Crystal record: Pb2CrO3 (Immm)

This crystal was derived from Pb2CuO3 (Immm; itself made from Ba2CuO3 by substitution) by replacing Cu by Fe, then replacing Fe by Cr.

Method
We optimised the atoms and lattice with plane-wave PBE in VASP, keeping the symmetry. For comparison we relaxed it with the machine-learned potential SevenNet-0.

Computing times, on virtual CPUs of a shared server
Method | k-points | One run
PBE (VASP) | 10×10×10 | 4.9 min on 12 CPUs
SevenNet-0 | n/a | under 1 s on 1 CPU
One run is the wall time to compute the 6-atom cell from scratch, at fixed geometry with those k-points, plus any analysis of its bands, orbitals and charges, which differs between methods.

A machine-learned potential finds that this structure, once disturbed, distorts and gains at least 66 meV per atom. The density of states is a broadened average over interpolated bands, and can be 20% or more from the value at the Fermi level itself. PBE often misses the gap of magnetic compounds like this one. The spins were started parallel, and another order may lie lower.

Structure
The crystal is orthorhombic (Immm). Its primitive cell in fractional coordinates:
a, b, c = 3.799, 3.813, 7.119 Å; α, β, γ = 105.53°, 105.48°, 90°
O 0 0 0
O 0.1515 0.6515 0.3031
O 0.8485 0.3485 0.6969
Cr 0 0.5 0
Pb 0.3496 0.8496 0.6992
Pb 0.6504 0.1504 0.3008

Properties
Formation energy (eV/atom): PBE gives −1.101
Spin moment per atom (μB): PBE gives 0.50
Volume per atom (Å³): PBE gives 15.91, SevenNet-0 gives 16.29
Density of states at E_F (states/eV per atom): PBE gives 0.32

It has no band gap in PBE, and the states at the Fermi level are mainly Cr d.

Stability
At 0 K, SevenNet-0 finds it unstable, with imaginary vibration at the zone centre (down to 121i cm⁻¹).